Relaxed structures: SnGeSeTe

Biaxial strain was applied to SnGeSeTe in the (11-20) plane. Positive strain is tensile. The atoms and the rest of the lattice relaxed, so that the only stress is the imposed one.

SnGeSeTe (R3m), -1% biaxial strain in the (11-20) plane, relaxed in PBE (GPAW):
{"group": "Cm", "cell": {"a": 7.271, "b": 4.261, "c": 7.56, "beta": 108.7}, "sites": [["Ge", "2a", 0.0029, 0, 0.0053], ["Se", "2a", 0.2472, 0, 0.7442], ["Sn", "2a", 0.012, 0.5, 0.5352], ["Te", "2a", 0.238, 0.5, 0.2153]]}

SnGeSeTe (R3m), -0.5% biaxial strain in the (11-20) plane, relaxed in PBE (GPAW):
{"group": "Cm", "cell": {"a": 7.308, "b": 4.251, "c": 7.598, "beta": 108.7}, "sites": [["Ge", "2a", 0.0026, 0, 0.0062], ["Se", "2a", 0.2473, 0, 0.7432], ["Sn", "2a", 0.0121, 0.5, 0.5359], ["Te", "2a", 0.238, 0.5, 0.2147]]}

SnGeSeTe (R3m), +0.5% biaxial strain in the (11-20) plane, relaxed in PBE (GPAW):
{"group": "Cm", "cell": {"a": 7.382, "b": 4.23, "c": 7.674, "beta": 108.7}, "sites": [["Ge", "2a", 0.0023, 0, 0.0082], ["Se", "2a", 0.2474, 0, 0.7411], ["Sn", "2a", 0.0123, 0.5, 0.5373], ["Te", "2a", 0.238, 0.5, 0.2134]]}

SnGeSeTe (R3m), +1% biaxial strain in the (11-20) plane, relaxed in PBE (GPAW):
{"group": "Cm", "cell": {"a": 7.418, "b": 4.22, "c": 7.713, "beta": 108.7}, "sites": [["Ge", "2a", 0.0016, 0, 0.009], ["Se", "2a", 0.2479, 0, 0.7402], ["Sn", "2a", 0.0127, 0.5, 0.538], ["Te", "2a", 0.2378, 0.5, 0.2128]]}

SnGeSeTe (R3m), +1% biaxial strain in the (11-20) plane, other dimensions held, relaxed in PBE (GPAW):
{"group": "Cm", "cell": {"a": 7.418, "b": 4.241, "c": 7.713, "beta": 108.7}, "sites": [["Ge", "2a", 0.0021, 0, 0.0094], ["Se", "2a", 0.2474, 0, 0.7398], ["Sn", "2a", 0.0128, 0.5, 0.5383], ["Te", "2a", 0.2377, 0.5, 0.2126]]}
